Ni3AuZn (C2/c)

Ni3AuZn was built from Pd3AuZn (C2/c) by replacing Pd by Ni.

How was it computed?
We optimised the atoms and lattice with plane-wave r2SCAN in our DFT code, keeping the symmetry. For comparison we relaxed it with the hybrid HSE06 (our DFT code), PBEsol (our DFT code) and the machine-learned potential PET-OMat-S.

Computing times, on virtual CPUs of a shared Intel Xeon server
Method | k-points | One run
r2SCAN (our DFT code) | 7×7×7 | 2.7 min on 1 CPU
r2SCAN (VASP) | 7×7×7 | not given
PBEsol (our DFT code) | 7×7×7 | 2.4 min on 1 CPU
r2SCAN (our DFT code, second run) | 7×7×7 | 1.7 min on 1 CPU
HSE06 (our DFT code) | 7×7×7 | 1.8 min on 8 CPUs
PET-OMat-S | n/a | under 1 s on 1 CPU
One run is the wall time to compute the 10-atom cell from scratch, at fixed geometry with those k-points, plus any analysis of its bands, orbitals and charges, which differs between methods.

The properties listed below are for a state with no moment on Ni. HSE06 tends to make a metal's bands too wide and its moments too large, so a GGA is often nearer to measurement. The density of states is a broadened average over interpolated bands, and can be 20% or more from the value at the Fermi level itself.

Where are the atoms?
data_Ni3AuZn
_symmetry_space_group_name_H-M 'C2/c'
_symmetry_Int_Tables_number 15
_cell_length_a 4.433
_cell_length_b 13.079
_cell_length_c 4.454
_cell_angle_alpha 90
_cell_angle_beta 107.38
_cell_angle_gamma 90
loop_
_atom_site_label
_atom_site_fract_x
_atom_site_fract_y
_atom_site_fract_z
Zn1 0 0.6448 0.25
Ni1 0 0.0476 0.25
Ni2 0 0.2493 0.25
Ni3 0 0.4543 0.25
Au1 0 0.1488 0.75

What is known of its stability?
At 0 K, PET-OMat-S finds no imaginary vibration in a supercell of 80 atoms.

What does the calculation predict?
Property | Method and value
Formation energy (eV/atom) | r2SCAN gives −0.013, HSE06 gives 0.046, PBEsol gives −0.063, PET-OMat-S gives −0.058
Volume per atom (Å³) | r2SCAN gives 12.32, HSE06 gives 12.45, PBEsol gives 12.17, PET-OMat-S gives 12.72
Bulk modulus (GPa) | PET-OMat-S gives 164
Density of states at E_F (states/eV per atom) | r2SCAN gives 1.17, HSE06 gives 0.46, PBEsol gives 1.23

It has no band gap in r2SCAN, and the states at the Fermi level are mainly Ni d. It has none in HSE06 either.